Relaxed structures: Pd4Si

The outermost plane of Pd on both faces of a (101) film of Pd4Si was replaced by Ag, Pt or Au. The film has 25 atoms in its cell. They relaxed, at the in-plane lattice that an earlier step gave it.

A (101) film of Pd4Si, about 9 Å thick, relaxed in PBEsol:
25
Lattice="5.5215 0 0 0 7.3326 0 0 0 20.9142" pbc="T T F"
Pd 1.879 5.571 6.547
Pd 4.669 2.062 6.677
Si 5.517 4.17 6.868
Pd 4.574 6.34 7.064
Pd 1.797 2.708 7.203
Pd 0.908 0.467 8.296
Pd 3.704 4.074 8.403
Si 2.743 6.264 8.614
Pd 3.667 1.102 8.881
Pd 0.935 4.712 9.009
Pd 1.819 2.511 10.149
Pd 4.563 6.141 10.205
Si 5.509 0.983 10.457
Pd 4.563 3.157 10.709
Pd 1.819 6.788 10.765
Pd 0.935 4.587 11.905
Pd 3.667 0.864 12.033
Si 2.743 3.035 12.3
Pd 3.704 5.225 12.511
Pd 0.908 1.498 12.618
Pd 1.797 6.59 13.711
Pd 4.574 2.958 13.85
Si 5.517 5.128 14.046
Pd 4.669 7.237 14.237
Pd 1.879 3.727 14.367

A (101) film of Pd4Si, about 9 Å thick, with Ag for the outermost Pd, relaxed in PBEsol:
25
Lattice="5.5215 0 0 0 7.3326 0 0 0 20.821" pbc="T T F"
Ag 1.96 5.57 6.373
Ag 4.587 1.783 6.507
Si 5.432 4.147 6.775
Pd 1.639 2.676 7.096
Pd 4.576 6.316 7.082
Pd 1.009 0.381 8.252
Pd 3.64 3.972 8.251
Si 2.823 6.209 8.699
Pd 3.727 1.079 8.893
Pd 0.925 4.743 8.874
Pd 1.815 2.539 10.027
Pd 4.611 6.095 10.224
Si 0.051 0.983 10.41
Pd 4.611 3.204 10.597
Pd 1.815 6.759 10.794
Pd 3.727 0.887 11.928
Pd 0.925 4.555 11.947
Si 2.823 3.089 12.122
Pd 1.009 1.585 12.568
Pd 3.64 5.327 12.57
Pd 4.576 2.982 13.739
Pd 1.639 6.622 13.725
Si 5.432 5.152 14.046
Ag 4.587 0.182 14.314
Ag 1.96 3.728 14.448

A (101) film of Pd4Si, about 9 Å thick, with Pt for the outermost Pd, relaxed in PBEsol:
25
Lattice="5.5215 0 0 0 7.3326 0 0 0 20.821" pbc="T T F"
Pt 1.825 5.661 6.524
Pt 4.722 2.109 6.707
Si 0.021 4.214 6.792
Pd 4.514 6.38 6.936
Pd 1.88 2.698 7.094
Pd 0.876 0.49 8.239
Pd 3.714 4.116 8.364
Si 2.734 6.266 8.575
Pd 3.646 1.092 8.832
Pd 0.938 4.676 8.971
Pd 1.818 2.498 10.12
Pd 4.57 6.142 10.155
Si 5.5 0.983 10.41
Pd 4.57 3.157 10.666
Pd 1.818 6.8 10.701
Pd 0.938 4.622 11.85
Pd 3.646 0.873 11.989
Si 2.734 3.032 12.246
Pd 3.714 5.182 12.457
Pd 0.876 1.475 12.582
Pd 1.88 6.601 13.727
Pd 4.514 2.918 13.885
Si 0.021 5.084 14.029
Pt 4.722 7.189 14.114
Pt 1.825 3.637 14.297

A (101) film of Pd4Si, about 9 Å thick, with Au for the outermost Pd, relaxed in PBEsol:
25
Lattice="5.5215 0 0 0 7.3326 0 0 0 20.821" pbc="T T F"
Au 1.878 5.641 6.396
Au 4.656 1.892 6.59
Si 5.489 4.167 6.788
Pd 4.516 6.349 6.973
Pd 1.744 2.692 7.097
Pd 0.952 0.397 8.241
Pd 3.684 4.032 8.3
Si 2.794 6.226 8.636
Pd 3.687 1.074 8.89
Pd 0.934 4.708 8.92
Pd 1.82 2.523 10.069
Pd 4.598 6.107 10.178
Si 0.031 0.983 10.41
Pd 4.598 3.191 10.643
Pd 1.82 6.775 10.752
Pd 3.687 0.892 11.931
Pd 0.934 4.591 11.901
Si 2.794 3.072 12.185
Pd 3.684 5.266 12.521
Pd 0.952 1.569 12.58
Pd 1.744 6.606 13.724
Pd 4.516 2.949 13.848
Si 5.489 5.132 14.033
Au 4.656 0.074 14.23
Au 1.878 3.657 14.425
